Cubic Zr6PdZn from first principles

Zr6PdZn was modelled from Ta6NiZn (Pm-3; itself made from Zr3Au by substitution) by replacing Ta by Zr, then replacing Ni by Pd.

How was it computed?
Structure relaxed by PBEsol in the program GPAW. Relaxed separately: the machine-learned potential SevenNet-0.

Computing times, on virtual CPUs of a shared server
Method | k-points | One run
PBEsol (GPAW) | 7×7×7 | 4.7 min on 4 CPUs
SevenNet-0 | n/a | under 1 s on 1 CPU
One run is the wall time to compute the 8-atom cell from scratch, at fixed geometry with those k-points, plus any analysis of its bands, orbitals and charges, which differs between methods.

The density of states is a broadened average over interpolated bands, and can be 20% or more from the value at the Fermi level itself.

Where are the atoms?
The crystal is cubic (Pm-3). Its primitive cell in extended XYZ format, in Å:
8
Lattice="3.1232 4.4169 0 3.1232 -2.2085 3.8252 3.1232 -2.2085 -3.8252" pbc="T T T"
Pd 4.685 0 0
Zn 0 0 0
Zr 2.345 1.655 0.959
Zr 3.902 0.554 2.866
Zr 2.345 0.003 -1.913
Zr 3.902 2.205 -1.913
Zr 2.345 -1.658 0.954
Zr 3.902 -2.759 -0.954

What does the calculation predict?
Method | Formation energy (eV/atom) | Volume per atom (Å³) | Bulk modulus (GPa) | Density of states at E_F (states/eV per atom)
PBEsol | −0.238 | 19.79 | n/a | 1.30
SevenNet-0 | −0.190 | 20.78 | 98 | n/a

It has no band gap in PBEsol, and the states at the Fermi level are mainly Zr d.

What is known of its stability?
At 0 K, SevenNet-0 finds no imaginary vibration in a supercell of 64 atoms.